NiAgCu5 (R3m)

The starting structure is that of Cu (Fm-3m), with 1/7 of the Cu replaced by Ni and 1/7 of the Cu replaced by Ag in one ordered arrangement.

How was it computed?
r2SCAN: meta-GGA DFT (our DFT code), gave the structure
HSE06: hybrid DFT (our DFT code), relaxed for itself
SevenNet-l3i5: machine-learned potential, relaxed for itself

Computing times, on virtual CPUs of a shared AMD EPYC server
Method | k-points | One run
r2SCAN (our DFT code) | 16×16×16 | 2.7 min on 4 CPUs
r2SCAN (VASP) | 16×16×16 | not given
MS1 (VASP) | 16×16×16 | not given
r2SCAN+rVV10 (our DFT code) | 16×16×16 | 2.3 min on 2 CPUs
HSE06 (our DFT code) | 13×13×13 | 2.3 min on 16 CPUs
SevenNet-l3i5 | n/a | under 1 s on 1 CPU
One run is the wall time to compute the 7-atom cell from scratch, at fixed geometry with those k-points, plus any analysis of its bands, orbitals and charges, which differs between methods.

The properties listed below are for a state with no moment on Ni. HSE06 tends to make a metal's bands too wide and its moments too large, so a GGA is often nearer to measurement. The density of states is a broadened average over interpolated bands, and can be 20% or more from the value at the Fermi level itself. The k-mesh alone can make changes of about 3% in the density of states, so its trend here is hardly resolved.

Where are the atoms?
data_NiAgCu5
_symmetry_space_group_name_H-M 'R3m'
_symmetry_Int_Tables_number 160
_cell_length_a 2.599
_cell_length_b 2.599
_cell_length_c 43.826
_cell_angle_alpha 90
_cell_angle_beta 90
_cell_angle_gamma 120
loop_
_atom_site_label
_atom_site_fract_x
_atom_site_fract_y
_atom_site_fract_z
Ni1 0 0 0.9953
Cu1 0 0 0.4327
Cu2 0 0 0.1454
Cu3 0 0 0.8582
Cu4 0 0 0.5711
Cu5 0 0 0.2839
Ag1 0 0 0.7134

What does the calculation predict?
Property | Method and value
Formation energy (eV/atom) | r2SCAN gives 0.110, HSE06 gives 0.122, SevenNet-l3i5 gives 0.098
Volume per atom (Å³) | r2SCAN gives 12.21, HSE06 gives 12.65, SevenNet-l3i5 gives 12.71
Bulk modulus (GPa) | SevenNet-l3i5 gives 135
Density of states at E_F (states/eV per atom) | r2SCAN gives 0.42, HSE06 gives 0.32

It has no band gap in r2SCAN. It has none in HSE06 either.

What is known of its stability?
At 0 K, SevenNet-l3i5 finds no imaginary vibration at the zone centre. In r2SCAN it is unstable against its elements.